Relaxed structures: Zr2AlC

In Zr2AlC, one C atom in 8 was replaced by B, N or S. All runs used one cell of 32 atoms, in which the atoms and the lattice relaxed.

B substituting for C in Zr2AlC (P63/mmc), 1 in 8, relaxed in r2SCAN (VASP):
{"group": "P-3m1", "cell": {"a": 6.661, "c": 14.614}, "sites": [["Al", "2d", "1/3", "2/3", 0.2517], ["Al", "6i", 0.1753, 0.3505, 0.7494], ["B", "1a", 0, 0, 0], ["C", "1b", 0, 0, 0.5], ["C", "3e", 0, 0.5, 0], ["C", "3f", 0, 0.5, 0.5], ["Zr", "2d", "1/3", "2/3", 0.5851], ["Zr", "2d", "1/3", "2/3", 0.9148], ["Zr", "6i", 0.1665, 0.3331, 0.413], ["Zr", "6i", 0.1693, 0.3387, 0.0885]]}

N substituting for C in Zr2AlC (P63/mmc), 1 in 8, relaxed in r2SCAN (VASP):
{"group": "P-3m1", "cell": {"a": 6.625, "c": 14.534}, "sites": [["Al", "2d", "1/3", "2/3", 0.2488], ["Al", "6i", 0.162, 0.3241, 0.7503], ["C", "1b", 0, 0, 0.5], ["C", "3e", 0, 0.5, 0], ["C", "3f", 0, 0.5, 0.5], ["N", "1a", 0, 0, 0], ["Zr", "2d", "1/3", "2/3", 0.5878], ["Zr", "2d", "1/3", "2/3", 0.9119], ["Zr", "6i", 0.1661, 0.3323, 0.0862], ["Zr", "6i", 0.1667, 0.3335, 0.4132]]}

S substituting for C in Zr2AlC (P63/mmc), 1 in 8, relaxed in r2SCAN (VASP):
{"group": "P-3m1", "cell": {"a": 6.702, "c": 14.518}, "sites": [["Al", "2d", "1/3", "2/3", 0.2542], ["Al", "6i", 0.1743, 0.3486, 0.749], ["C", "1b", 0, 0, 0.5], ["C", "3e", 0, 0.5, 0], ["C", "3f", 0, 0.5, 0.5], ["S", "1a", 0, 0, 0], ["Zr", "2d", "1/3", "2/3", 0.585], ["Zr", "2d", "1/3", "2/3", 0.9136], ["Zr", "6i", 0.1662, 0.3324, 0.4128], ["Zr", "6i", 0.1758, 0.3516, 0.0927]]}
